Relaxed structures: K5PdAgO2

A uniaxial stress strained K5PdAgO2 along [001]. Positive strain is tensile. Indices refer to the conventional cell of the ordered crystal (P4/mmm). The atoms and the rest of the lattice relaxed, so that the only stress is the imposed one.

K5PdAgO2 (P4/mmm), relaxed in GAM (VASP):
{"group": "P4/mmm", "cell": {"a": 5.441, "c": 9.479}, "sites": [["Ag", "1c", 0.5, 0.5, 0], ["K", "1a", 0, 0, 0], ["K", "4i", 0, 0.5, 0.2909], ["O", "2g", 0, 0, 0.2758], ["Pd", "1b", 0, 0, 0.5]]}

K5PdAgO2 (P4/mmm), -1% uniaxial strain along [001], relaxed in HSE06 (VASP):
{"group": "P4/mmm", "cell": {"a": 5.36, "c": 9.201}, "sites": [["Ag", "1c", 0.5, 0.5, 0], ["K", "1a", 0, 0, 0], ["K", "4i", 0, 0.5, 0.2922], ["O", "2g", 0, 0, 0.2767], ["Pd", "1b", 0, 0, 0.5]]}

K5PdAgO2 (P4/mmm), -1% uniaxial strain along [001], relaxed in PBEsol (VASP):
{"group": "P4/mmm", "cell": {"a": 5.309, "c": 9.045}, "sites": [["Ag", "1c", 0.5, 0.5, 0], ["K", "1a", 0, 0, 0], ["K", "4i", 0, 0.5, 0.2906], ["O", "2g", 0, 0, 0.2766], ["Pd", "1b", 0, 0, 0.5]]}

K5PdAgO2 (P4/mmm), -1% uniaxial strain along [001], relaxed in r2SCAN (VASP):
{"group": "P4/mmm", "cell": {"a": 5.325, "c": 9.136}, "sites": [["Ag", "1c", 0.5, 0.5, 0], ["K", "1a", 0, 0, 0], ["K", "4i", 0, 0.5, 0.2907], ["O", "2g", 0, 0, 0.2757], ["Pd", "1b", 0, 0, 0.5]]}

K5PdAgO2 (P4/mmm), -1% uniaxial strain along [001], relaxed in GAM (VASP):
{"group": "P4/mmm", "cell": {"a": 5.45, "c": 9.393}, "sites": [["Ag", "1c", 0.5, 0.5, 0], ["K", "1a", 0, 0, 0], ["K", "4i", 0, 0.5, 0.2901], ["O", "2g", 0, 0, 0.2749], ["Pd", "1b", 0, 0, 0.5]]}

K5PdAgO2 (P4/mmm), +1% uniaxial strain along [001], relaxed in HSE06 (VASP):
{"group": "P4/mmm", "cell": {"a": 5.342, "c": 9.387}, "sites": [["Ag", "1c", 0.5, 0.5, 0], ["K", "1a", 0, 0, 0], ["K", "4i", 0, 0.5, 0.2941], ["O", "2g", 0, 0, 0.2793], ["Pd", "1b", 0, 0, 0.5]]}

K5PdAgO2 (P4/mmm), +1% uniaxial strain along [001], relaxed in PBEsol (VASP):
{"group": "P4/mmm", "cell": {"a": 5.291, "c": 9.228}, "sites": [["Ag", "1c", 0.5, 0.5, 0], ["K", "1a", 0, 0, 0], ["K", "4i", 0, 0.5, 0.2926], ["O", "2g", 0, 0, 0.2792], ["Pd", "1b", 0, 0, 0.5]]}

K5PdAgO2 (P4/mmm), +1% uniaxial strain along [001], relaxed in r2SCAN (VASP):
{"group": "P4/mmm", "cell": {"a": 5.308, "c": 9.321}, "sites": [["Ag", "1c", 0.5, 0.5, 0], ["K", "1a", 0, 0, 0], ["K", "4i", 0, 0.5, 0.2927], ["O", "2g", 0, 0, 0.2781], ["Pd", "1b", 0, 0, 0.5]]}

K5PdAgO2 (P4/mmm), +1% uniaxial strain along [001], relaxed in GAM (VASP):
{"group": "P4/mmm", "cell": {"a": 5.43, "c": 9.582}, "sites": [["Ag", "1c", 0.5, 0.5, 0], ["K", "1a", 0, 0, 0], ["K", "4i", 0, 0.5, 0.2918], ["O", "2g", 0, 0, 0.2769], ["Pd", "1b", 0, 0, 0.5]]}

K5PdAgO2 (P4/mmm), +2% uniaxial strain along [001], relaxed in HSE06 (VASP):
{"group": "P4/mmm", "cell": {"a": 5.333, "c": 9.48}, "sites": [["Ag", "1c", 0.5, 0.5, 0], ["K", "1a", 0, 0, 0], ["K", "4i", 0, 0.5, 0.2952], ["O", "2g", 0, 0, 0.2807], ["Pd", "1b", 0, 0, 0.5]]}

K5PdAgO2 (P4/mmm), +2% uniaxial strain along [001], relaxed in PBEsol (VASP):
{"group": "P4/mmm", "cell": {"a": 5.283, "c": 9.319}, "sites": [["Ag", "1c", 0.5, 0.5, 0], ["K", "1a", 0, 0, 0], ["K", "4i", 0, 0.5, 0.2937], ["O", "2g", 0, 0, 0.2806], ["Pd", "1b", 0, 0, 0.5]]}

K5PdAgO2 (P4/mmm), +2% uniaxial strain along [001], relaxed in r2SCAN (VASP):
{"group": "P4/mmm", "cell": {"a": 5.301, "c": 9.413}, "sites": [["Ag", "1c", 0.5, 0.5, 0], ["K", "1a", 0, 0, 0], ["K", "4i", 0, 0.5, 0.2937], ["O", "2g", 0, 0, 0.2794], ["Pd", "1b", 0, 0, 0.5]]}

K5PdAgO2 (P4/mmm), +2% uniaxial strain along [001], relaxed in GAM (VASP):
{"group": "P4/mmm", "cell": {"a": 5.42, "c": 9.677}, "sites": [["Ag", "1c", 0.5, 0.5, 0], ["K", "1a", 0, 0, 0], ["K", "4i", 0, 0.5, 0.2927], ["O", "2g", 0, 0, 0.278], ["Pd", "1b", 0, 0, 0.5]]}

K5PdAgO2 (P4/mmm), +2% uniaxial strain along [001], other dimensions held, relaxed in HSE06 (VASP):
{"group": "P4/mmm", "cell": {"a": 5.351, "c": 9.48}, "sites": [["Ag", "1c", 0.5, 0.5, 0], ["K", "1a", 0, 0, 0], ["K", "4i", 0, 0.5, 0.2952], ["O", "2g", 0, 0, 0.2808], ["Pd", "1b", 0, 0, 0.5]]}

K5PdAgO2 (P4/mmm), +2% uniaxial strain along [001], other dimensions held, relaxed in PBEsol (VASP):
{"group": "P4/mmm", "cell": {"a": 5.301, "c": 9.319}, "sites": [["Ag", "1c", 0.5, 0.5, 0], ["K", "1a", 0, 0, 0], ["K", "4i", 0, 0.5, 0.2937], ["O", "2g", 0, 0, 0.2807], ["Pd", "1b", 0, 0, 0.5]]}

K5PdAgO2 (P4/mmm), +2% uniaxial strain along [001], other dimensions held, relaxed in r2SCAN (VASP):
{"group": "P4/mmm", "cell": {"a": 5.313, "c": 9.413}, "sites": [["Ag", "1c", 0.5, 0.5, 0], ["K", "1a", 0, 0, 0], ["K", "4i", 0, 0.5, 0.2937], ["O", "2g", 0, 0, 0.2795], ["Pd", "1b", 0, 0, 0.5]]}

K5PdAgO2 (P4/mmm), +2% uniaxial strain along [001], other dimensions held, relaxed in GAM (VASP):
{"group": "P4/mmm", "cell": {"a": 5.438, "c": 9.677}, "sites": [["Ag", "1c", 0.5, 0.5, 0], ["K", "1a", 0, 0, 0], ["K", "4i", 0, 0.5, 0.2927], ["O", "2g", 0, 0, 0.278], ["Pd", "1b", 0, 0, 0.5]]}
